Relaxed structures: KS

In KS, every K atom was replaced by Na or Cs. Each began in the structure of KS, and the atoms and the lattice relaxed within its symmetry.

KS (Immm), relaxed in HSE06 (VASP):
{"group": "Immm", "cell": {"a": 4.833, "b": 6.535, "c": 8.407}, "sites": [["K", "4i", 0, 0, 0.2806], ["S", "4g", 0, 0.3387, 0]]}

KS (Immm), relaxed in PBEsol (Quantum ESPRESSO):
{"group": "Immm", "cell": {"a": 4.743, "b": 6.457, "c": 8.299}, "sites": [["K", "4i", 0, 0, 0.2806], ["S", "4g", 0, 0.3358, 0]]}

KS (Immm), relaxed in PBEsol+D3 (GPAW):
{"group": "Immm", "cell": {"a": 4.72, "b": 6.28, "c": 8.299}, "sites": [["K", "4i", 0, 0, 0.2823], ["S", "4g", 0, 0.3311, 0]]}

KS (Immm), relaxed in SCAN+rVV10 (VASP):
{"group": "Immm", "cell": {"a": 4.754, "b": 6.413, "c": 8.343}, "sites": [["K", "4i", 0, 0, 0.2801], ["S", "4g", 0, 0.3347, 0]]}

NaS (Immm), unstable to distortion according to a learned potential, relaxed in HSE06 (VASP):
{"group": "Immm", "cell": {"a": 4.339, "b": 5.64, "c": 7.732}, "sites": [["Na", "4i", 0, 0, 0.291], ["S", "4g", 0, 0.312, 0]]}

NaS (Immm), unstable to distortion according to a learned potential, relaxed in PBEsol (Quantum ESPRESSO):
{"group": "Immm", "cell": {"a": 4.306, "b": 5.501, "c": 7.759}, "sites": [["Na", "4i", 0, 0, 0.2941], ["S", "4g", 0, 0.3051, 0]]}

NaS (Immm), unstable to distortion according to a learned potential, relaxed in r2SCAN (VASP):
{"group": "Immm", "cell": {"a": 4.296, "b": 5.594, "c": 7.699}, "sites": [["Na", "4i", 0, 0, 0.2926], ["S", "4g", 0, 0.3092, 0]]}

NaS (Immm), unstable to distortion according to a learned potential, relaxed in PBEsol+D3 (GPAW):
{"group": "Immm", "cell": {"a": 4.25, "b": 5.417, "c": 7.704}, "sites": [["Na", "4i", 0, 0, 0.2938], ["S", "4g", 0, 0.302, 0]]}

NaS (Immm), unstable to distortion according to a learned potential, relaxed in SCAN+rVV10 (VASP):
{"group": "Immm", "cell": {"a": 4.261, "b": 5.529, "c": 7.656}, "sites": [["Na", "4i", 0, 0, 0.2916], ["S", "4g", 0, 0.3069, 0]]}

CsS (Immm), relaxed in HSE06 (VASP):
{"group": "Immm", "cell": {"a": 5.237, "b": 7.353, "c": 9.013}, "sites": [["Cs", "4i", 0, 0, 0.2706], ["S", "4g", 0, 0.3573, 0]]}

CsS (Immm), relaxed in PBEsol (Quantum ESPRESSO):
{"group": "Immm", "cell": {"a": 5.115, "b": 7.25, "c": 8.798}, "sites": [["Cs", "4i", 0, 0, 0.2688], ["S", "4g", 0, 0.3547, 0]]}

CsS (Immm), relaxed in r2SCAN (VASP):
{"group": "Immm", "cell": {"a": 5.204, "b": 7.404, "c": 8.942}, "sites": [["Cs", "4i", 0, 0, 0.2659], ["S", "4g", 0, 0.3577, 0]]}

CsS (Immm), relaxed in PBEsol+D3 (GPAW):
{"group": "Immm", "cell": {"a": 5.114, "b": 7.189, "c": 8.763}, "sites": [["Cs", "4i", 0, 0, 0.267], ["S", "4g", 0, 0.3534, 0]]}

CsS (Immm), relaxed in SCAN+rVV10 (VASP):
{"group": "Immm", "cell": {"a": 5.121, "b": 7.362, "c": 8.851}, "sites": [["Cs", "4i", 0, 0, 0.2625], ["S", "4g", 0, 0.3568, 0]]}
